Relaxed structures: La2Sn2O7

In La2Sn2O7, one La atom in 8 was replaced by K or Ta. All runs used one cell of 44 atoms, in which the atoms and the lattice relaxed.

La2Sn2O7 (Fd-3m), relaxed in vdW-DF2 (VASP):
{"group": "Fd-3m", "origin": 2, "cell": {"a": 11.005}, "sites": [["La", "16c", 0, 0, 0], ["O", "8a", 0.125, 0.125, 0.125], ["O", "48f", 0.0818, 0.375, 0.875], ["Sn", "16d", 0, 0, 0.5]]}

La2Sn2O7 (Fd-3m), relaxed in r2SCAN+D3(BJ) (our DFT code):
{"group": "Fd-3m", "origin": 2, "cell": {"a": 10.701}, "sites": [["La", "16c", 0, 0, 0], ["O", "8a", 0.125, 0.125, 0.125], ["O", "48f", 0.08, 0.375, 0.875], ["Sn", "16d", 0, 0, 0.5]]}

K substituting for La in La2Sn2O7 (Fd-3m), 1 in 8, spin-polarized, relaxed in r2SCAN (our DFT code):
{"group": "P2/m", "cell": {"a": 7.578, "b": 7.614, "c": 10.794, "beta": 90.75}, "sites": [["K", "1d", 0.5, 0, 0], ["La", "1a", 0, 0, 0], ["La", "1f", 0, 0.5, 0.5], ["La", "1h", 0.5, 0.5, 0.5], ["La", "4o", 0.2542, 0.2471, 0.7518], ["O", "2m", 0.2311, 0, 0.8654], ["O", "2m", 0.2388, 0, 0.1807], ["O", "2m", 0.2517, 0, 0.5779], ["O", "2n", 0.2454, 0.5, 0.3345], ["O", "2n", 0.2502, 0.5, 0.9208], ["O", "2n", 0.252, 0.5, 0.6253], ["O", "4o", 0.0426, 0.2052, 0.3763], ["O", "4o", 0.0456, 0.2979, 0.1255], ["O", "4o", 0.4491, 0.3111, 0.1326], ["O", "4o", 0.453, 0.2049, 0.3759], ["Sn", "1b", 0, 0.5, 0], ["Sn", "1c", 0, 0, 0.5], ["Sn", "1e", 0.5, 0.5, 0], ["Sn", "1g", 0.5, 0, 0.5], ["Sn", "4o", 0.2456, 0.2524, 0.2537]]}

K substituting for La in La2Sn2O7 (Fd-3m), 1 in 8, spin-polarized, relaxed in PBEsol (our DFT code):
{"group": "P2/m", "cell": {"a": 7.559, "b": 7.601, "c": 10.733, "beta": 90.67}, "sites": [["K", "1d", 0.5, 0, 0], ["La", "1a", 0, 0, 0], ["La", "1f", 0, 0.5, 0.5], ["La", "1h", 0.5, 0.5, 0.5], ["La", "4o", 0.2543, 0.2479, 0.7524], ["O", "2m", 0.2303, 0, 0.8654], ["O", "2m", 0.2354, 0, 0.1791], ["O", "2m", 0.2516, 0, 0.5802], ["O", "2n", 0.2458, 0.5, 0.336], ["O", "2n", 0.2496, 0.5, 0.9188], ["O", "2n", 0.252, 0.5, 0.6253], ["O", "4o", 0.0411, 0.208, 0.3766], ["O", "4o", 0.0429, 0.2961, 0.1254], ["O", "4o", 0.4529, 0.3084, 0.1329], ["O", "4o", 0.4554, 0.2071, 0.3762], ["Sn", "1b", 0, 0.5, 0], ["Sn", "1c", 0, 0, 0.5], ["Sn", "1e", 0.5, 0.5, 0], ["Sn", "1g", 0.5, 0, 0.5], ["Sn", "4o", 0.2465, 0.2517, 0.2525]]}

K substituting for La in La2Sn2O7 (Fd-3m), 1 in 8, spin-polarized, relaxed in vdW-DF2 (VASP):
{"group": "P2/m", "cell": {"a": 7.78, "b": 7.825, "c": 11.05, "beta": 90.63}, "sites": [["K", "1d", 0.5, 0, 0], ["La", "1a", 0, 0, 0], ["La", "1f", 0, 0.5, 0.5], ["La", "1h", 0.5, 0.5, 0.5], ["La", "4o", 0.2547, 0.2471, 0.7525], ["O", "2m", 0.2305, 0, 0.8652], ["O", "2m", 0.236, 0, 0.1789], ["O", "2m", 0.2516, 0, 0.5797], ["O", "2n", 0.2461, 0.5, 0.3358], ["O", "2n", 0.2501, 0.5, 0.9191], ["O", "2n", 0.2518, 0.5, 0.6254], ["O", "4o", 0.0411, 0.2075, 0.3763], ["O", "4o", 0.044, 0.2964, 0.1254], ["O", "4o", 0.4529, 0.3079, 0.1326], ["O", "4o", 0.4551, 0.2067, 0.3759], ["Sn", "1b", 0, 0.5, 0], ["Sn", "1c", 0, 0, 0.5], ["Sn", "1e", 0.5, 0.5, 0], ["Sn", "1g", 0.5, 0, 0.5], ["Sn", "4o", 0.2466, 0.2521, 0.2529]]}

K substituting for La in La2Sn2O7 (Fd-3m), 1 in 8, spin-polarized, relaxed in r2SCAN+D3(BJ) (our DFT code):
{"group": "P2/m", "cell": {"a": 7.557, "b": 7.592, "c": 10.767, "beta": 90.75}, "sites": [["K", "1d", 0.5, 0, 0], ["La", "1a", 0, 0, 0], ["La", "1f", 0, 0.5, 0.5], ["La", "1h", 0.5, 0.5, 0.5], ["La", "4o", 0.2544, 0.2471, 0.7519], ["O", "2m", 0.2316, 0, 0.8657], ["O", "2m", 0.2392, 0, 0.1802], ["O", "2m", 0.2517, 0, 0.5781], ["O", "2n", 0.2454, 0.5, 0.3345], ["O", "2n", 0.2501, 0.5, 0.9206], ["O", "2n", 0.252, 0.5, 0.6253], ["O", "4o", 0.0425, 0.2053, 0.3763], ["O", "4o", 0.0454, 0.2977, 0.1254], ["O", "4o", 0.4492, 0.3108, 0.1325], ["O", "4o", 0.4531, 0.205, 0.376], ["Sn", "1b", 0, 0.5, 0], ["Sn", "1c", 0, 0, 0.5], ["Sn", "1e", 0.5, 0.5, 0], ["Sn", "1g", 0.5, 0, 0.5], ["Sn", "4o", 0.2457, 0.2522, 0.2536]]}

K substituting for La in La2Sn2O7 (Fd-3m), 1 in 8, spin-polarized, relaxed in HSE06 (our DFT code):
{"group": "P2/m", "cell": {"a": 7.597, "b": 7.535, "c": 10.856, "beta": 91.42}, "sites": [["K", "1c", 0, 0, 0.5], ["La", "1b", 0, 0.5, 0], ["La", "1e", 0.5, 0.5, 0], ["La", "1g", 0.5, 0, 0.5], ["La", "4o", 0.2498, 0.2467, 0.7505], ["O", "2m", 0.2477, 0, 0.9234], ["O", "2m", 0.2566, 0, 0.3193], ["O", "2m", 0.2667, 0, 0.634], ["O", "2n", 0.2471, 0.5, 0.8756], ["O", "2n", 0.2486, 0.5, 0.5768], ["O", "2n", 0.2604, 0.5, 0.1635], ["O", "4o", 0.0485, 0.2051, 0.1241], ["O", "4o", 0.054, 0.3287, 0.3597], ["O", "4o", 0.455, 0.2973, 0.3741], ["O", "4o", 0.4622, 0.2048, 0.1234], ["Sn", "1a", 0, 0, 0], ["Sn", "1d", 0.5, 0, 0], ["Sn", "1f", 0, 0.5, 0.5], ["Sn", "1h", 0.5, 0.5, 0.5], ["Sn", "4o", 0.2607, 0.249, 0.2424]]}

Ta substituting for La in La2Sn2O7 (Fd-3m), 1 in 8, spin-polarized, relaxed in r2SCAN (our DFT code) (doubtful: the result may have an error that comes from the set-up or the analysis):
44
Lattice="-0.0097 5.3852 -5.3543 -0.0374 5.3459 5.315 10.6908 -0.0475 -0.0279" pbc="T T T"
O 5.585 5.436 -5.202
O 8.401 5.457 -5.213
Ta 6.919 6.103 -3.837
O 10.671 5.333 -3.176
O 7.965 4.794 -2.756
O 5.804 2.713 -2.698
O 2.673 5.832 -2.705
O 0.442 8.055 -2.696
O 2.723 2.695 -2.634
O 5.486 5.483 -2.36
Sn 9.323 1.313 -1.359
Sn 3.967 6.741 -1.391
La 9.308 6.731 -1.388
La 4.093 1.394 -1.252
La 1.307 4.024 -1.321
Sn 6.64 3.986 -1.3
O 8.097 2.761 -0.632
O 2.615 8.055 -0.485
O 5.213 3.265 -0.084
O 2.232 0.008 0.004
O 10.664 2.137 -0.019
O 10.591 5.323 -0.03
O 3.13 5.388 -0.049
O 7.504 5.369 -0.046
O 5.317 7.551 -0.05
O -0.016 8.536 -0.042
O 7.98 8.027 0.412
O 2.63 2.7 0.479
Sn 1.328 1.337 1.33
La 9.246 3.917 1.292
Sn 3.956 4.056 1.327
La 1.305 6.679 1.345
Sn 6.639 6.697 1.303
Sn 9.374 9.302 1.256
La 3.957 9.379 1.272
O 5.303 5.386 2.19
O 7.627 2.301 2.269
O 2.594 4.928 2.627
O 7.959 5.776 2.639
O 10.196 7.969 2.595
O 4.691 2.824 2.767
O 10.627 5.308 3.16
La 6.624 3.914 3.866
Sn 1.316 4.025 3.977

Ta substituting for La in La2Sn2O7 (Fd-3m), 1 in 8, spin-polarized, relaxed in PBEsol (our DFT code) (doubtful):
44
Lattice="-0.0188 5.3916 -5.3595 -0.0605 5.3326 5.3004 10.7093 -0.0795 -0.0419" pbc="T T T"
O 5.574 5.455 -5.187
O 8.323 5.504 -5.199
La 3.996 4.033 -4.035
Sn 1.301 6.714 -4.033
Ta 6.927 6.122 -3.85
O -0.019 5.38 -3.094
O 7.688 7.678 -3.029
O 7.934 4.842 -2.795
O 5.773 2.718 -2.705
O 2.67 5.798 -2.72
O 2.728 2.686 -2.64
O 5.497 5.507 -2.412
Sn 3.945 6.734 -1.4
La 9.342 6.654 -1.393
La 4.084 1.391 -1.257
La 1.312 4.005 -1.338
Sn 6.626 3.976 -1.309
O 8.126 2.761 -0.663
O 2.591 8.038 -0.477
O 5.229 3.215 -0.059
O 7.559 5.335 -0.068
O 10.609 5.261 -0.057
O 3.094 5.366 -0.064
O 5.286 7.572 -0.064
O -0.037 8.453 -0.089
O 2.254 -0.005 0.003
O 10.672 2.112 -0.041
O 7.959 8.015 0.255
O 2.624 2.684 0.449
La 9.265 3.878 1.222
Sn 9.375 9.246 1.21
Sn 3.942 4.047 1.318
La 1.302 6.66 1.327
Sn 6.633 6.676 1.273
O 5.28 5.374 2.216
O 10.233 7.888 2.548
O 0.4 2.668 2.63
O 2.57 4.936 2.611
O 7.952 5.657 2.626
O 4.701 2.83 2.775
O 10.594 5.216 3.116
La 6.564 3.906 3.865
Sn 9.276 6.61 3.909
Sn 1.303 4 3.961

Ta substituting for La in La2Sn2O7 (Fd-3m), 1 in 8, spin-polarized, relaxed in r2SCAN+D3(BJ) (our DFT code) (doubtful: the result may have an error that comes from the set-up or the analysis):
44
Lattice="-0.0085 5.3683 -5.338 -0.0351 5.3324 5.3023 10.6618 -0.0441 -0.0268" pbc="T T T"
O 5.57 5.422 -5.189
O 8.378 5.44 -5.2
Ta 6.898 6.095 -3.825
O 10.642 5.322 -3.164
O 5.788 2.708 -2.689
O 7.944 4.785 -2.744
O 2.667 5.813 -2.696
O 0.442 8.032 -2.687
O 2.716 2.687 -2.627
O 5.471 5.467 -2.352
Sn 9.298 1.312 -1.353
Sn 3.961 6.72 -1.385
La 9.281 6.716 -1.384
La 1.304 4.013 -1.317
Sn 6.623 3.975 -1.293
La 4.08 1.387 -1.249
O 8.072 2.75 -0.622
O 2.61 8.03 -0.481
O 5.206 3.25 -0.076
O 2.226 0.008 0.004
O 10.636 2.136 -0.017
O 10.562 5.313 -0.028
O 3.124 5.371 -0.047
O 7.486 5.358 -0.044
O 5.306 7.532 -0.046
O -0.013 8.511 -0.039
O 7.96 8.008 0.415
O 2.623 2.693 0.478
Sn 1.325 1.333 1.327
La 9.224 3.913 1.296
Sn 3.949 4.044 1.325
La 1.303 6.663 1.34
Sn 6.623 6.681 1.303
Sn 9.35 9.281 1.257
La 3.952 9.353 1.271
O 5.29 5.373 2.188
O 7.604 2.307 2.263
O 2.591 4.917 2.623
O 7.94 5.764 2.634
O 10.171 7.951 2.593
O 4.684 2.814 2.759
O 10.6 5.297 3.152
La 6.612 3.908 3.859
Sn 1.315 4.015 3.967
